Crystal record: In3Al2P5 (I-4m2)

The starting structure is that of InP (F-43m), with 2/5 of the In replaced by Al in one ordered arrangement.

We optimised the atoms and lattice with plane-wave PBEsol in Quantum ESPRESSO, keeping the symmetry. We then ran r2SCAN (VASP) on the result. For comparison we relaxed it with the machine-learned potential PET-OMAD-S.

Computing times, on virtual CPUs of a shared server
Method | k-points | One run
PBEsol (Quantum ESPRESSO) | 7×7×7 | 4.5 min on 8 CPUs
r2SCAN (VASP) | 7×7×7 | not given
PET-OMAD-S | n/a | under 1 s on 1 CPU
One run is the wall time to compute the 10-atom cell from scratch, at fixed geometry with those k-points, plus any analysis of its bands, orbitals and charges, which differs between methods.

The formation energy's elemental references include orthorhombic P.

The crystal is tetragonal (I-4m2). Its primitive cell in extended XYZ format, in Å:
10
Lattice="0 -4.0349 0 -4.0349 0 0 2.0174 -2.0174 -14.2713" pbc="T T T"
Al -2.017 -2.017 -5.835
Al 0 -4.035 -8.436
P 0 -2.017 -7.136
P -2.017 -4.035 -9.717
P 0 -2.017 -12.758
P 0 -2.017 -1.514
P -2.017 -4.035 -4.555
In 0 -4.035 -3.026
In -2.017 -2.017 -11.245
In -2.017 -2.017 0

Band gap (eV): PBEsol gives 1.20, r2SCAN gives 1.67
Formation energy (eV/atom): PBEsol gives −0.342, PET-OMAD-S gives −0.335
Volume per atom (Å³): PBEsol gives 23.23, PET-OMAD-S gives 23.30
Bulk modulus (GPa): PET-OMAD-S gives 72

In PBEsol the gap is direct; the valence edge is mainly P p; the conduction edge is mainly In s and P s.

At 0 K, PBEsol in the program VASP finds no imaginary vibration at the zone centre.